Trigonal Al7P2BiSb4 from first principles

This crystal was modelled from Ga7P2AsSb4 (R3m; itself made from GaSb by substitution) by replacing Ga by Al, then replacing As by Bi.

VASP relaxed the cell in r2SCAN, with PBE PAW potentials (Al, P, Sb, Bi_d), a 520 eV cutoff, Gaussian smearing of 0.1 eV. That geometry also served for the hybrid HSE06 (VASP). A copy was also relaxed with PBEsol (VASP).

Computing times, on virtual CPUs of a shared Intel Xeon server
Method | k-points | One run
r2SCAN (VASP) | 8×8×8 | 3.5 min on 16 CPUs
PBEsol (VASP) | 8×8×8 | 2.5 min on 8 CPUs
HLE17 (VASP) | 8×8×8 | 4.9 min on 6 CPUs
HSE06 (VASP) | 4×4×4 | 38 min on 16 CPUs
One run is the wall time to compute the 14-atom cell from scratch, at fixed geometry with those k-points, plus any analysis of its bands, orbitals and charges, which differs between methods.

Spin-orbit coupling is left out of the properties listed below, though the crystal holds Bi and Sb. The formation energy's elemental references include orthorhombic P.

The crystal is trigonal (R3m). Its primitive cell in fractional coordinates:
a, b, c = 4.243, 4.243, 24.468 Å; α, β, γ = 90°, 94.97°, 120°
P 0.2123 0.6061 0.8184
P 0.9307 0.4653 0.396
Al 0.9961 0.9981 0.9942
Al 0.5634 0.2817 0.8451
Al 0.1472 0.5736 0.7208
Al 0.7145 0.8572 0.5717
Al 0.2818 0.1409 0.4228
Al 0.8656 0.4328 0.2985
Al 0.4329 0.7164 0.1493
Bi 0.0708 0.0354 0.1062
Sb 0.6366 0.3183 0.9549
Sb 0.7874 0.8937 0.6811
Sb 0.3549 0.1775 0.5324
Sb 0.5058 0.7529 0.2587

Property | Method and value
Band gap (eV) | r2SCAN gives 0.25, HSE06 gives 0.51, PBEsol gives 0.00
Formation energy (eV/atom) | r2SCAN gives −0.277, PBEsol gives −0.138
Volume per atom (Å³) | r2SCAN gives 27.11, PBEsol gives 26.96

The r2SCAN gap is so narrow that the bands may be crossed or inverted.

At 0 K, the machine-learned potential PET-OMat-S finds no imaginary vibration in a supercell of 56 atoms.